Relaxed structures: RuNbO4

One point defect at a time was put into RuNbO4: O vacancy (next to 1 Nb and 2 Ru); Ru vacancy. The perfect cell has 24 atoms. Its lattice was held, and the atoms relaxed.

A neutral O vacancy (next to 1 Nb and 2 Ru) in RuNbO4 (Cmmm), 24-atom cell, relaxed in r2SCAN (VASP):
{"group": "Imm2", "cell": {"a": 6.606, "b": 12.506, "c": 6.507}, "sites": [["Nb", "2a", 0, 0, 0.5005], ["Nb", "2b", 0, 0.5, 0.4008], ["Nb", "4d", 0, 0.2528, 0.5161], ["O", "2a", 0, 0, 0.2015], ["O", "2a", 0, 0, 0.8104], ["O", "2b", 0, 0.5, 0.8295], ["O", "4d", 0, 0.2526, 0.1918], ["O", "4d", 0, 0.2531, 0.8049], ["O", "8e", 0.1901, 0.3814, 0.4868], ["O", "8e", 0.1914, 0.1265, 0.508], ["Ru", "4d", 0, 0.127, 0.0035], ["Ru", "4d", 0, 0.3905, 0.026]]}

A neutral O vacancy (next to 1 Nb and 2 Ru) in RuNbO4 (Cmmm), 24-atom cell, relaxed in PBEsol (VASP):
{"group": "Imm2", "cell": {"a": 6.592, "b": 12.372, "c": 6.492}, "sites": [["Nb", "2a", 0, 0, 0.4974], ["Nb", "2b", 0, 0.5, 0.6006], ["Nb", "4d", 0, 0.2527, 0.4848], ["O", "2a", 0, 0, 0.1894], ["O", "2a", 0, 0, 0.8005], ["O", "2b", 0, 0.5, 0.1733], ["O", "4d", 0, 0.2526, 0.8081], ["O", "4d", 0, 0.2527, 0.1916], ["O", "8e", 0.1922, 0.3818, 0.513], ["O", "8e", 0.1938, 0.1271, 0.492], ["Ru", "4d", 0, 0.127, 0.9961], ["Ru", "4d", 0, 0.3901, 0.9754]]}

A neutral Ru vacancy in RuNbO4 (Cmmm), 24-atom cell, relaxed in r2SCAN (VASP):
{"group": "Immm", "cell": {"a": 6.507, "b": 6.606, "c": 12.506}, "sites": [["Nb", "4j", 0, 0.5, 0.1173], ["Nb", "4j", 0, 0.5, 0.3735], ["O", "4g", 0, 0.3107, 0], ["O", "4h", 0, 0.3052, 0.5], ["O", "8l", 0, 0.3041, 0.245], ["O", "8m", 0.1892, 0, 0.3731], ["O", "8m", 0.2117, 0, 0.1471], ["Ru", "2c", 0, 0, 0.5], ["Ru", "4i", 0, 0, 0.2454]]}

A neutral Ru vacancy in RuNbO4 (Cmmm), 24-atom cell, relaxed in PBEsol (VASP):
{"group": "Immm", "cell": {"a": 6.492, "b": 6.592, "c": 12.372}, "sites": [["Nb", "4j", 0, 0.5, 0.1177], ["Nb", "4j", 0, 0.5, 0.3741], ["O", "4g", 0, 0.3095, 0], ["O", "4h", 0, 0.3029, 0.5], ["O", "8l", 0, 0.3026, 0.2447], ["O", "8m", 0.1876, 0, 0.3732], ["O", "8m", 0.2116, 0, 0.1465], ["Ru", "2c", 0, 0, 0.5], ["Ru", "4i", 0, 0, 0.2454]]}
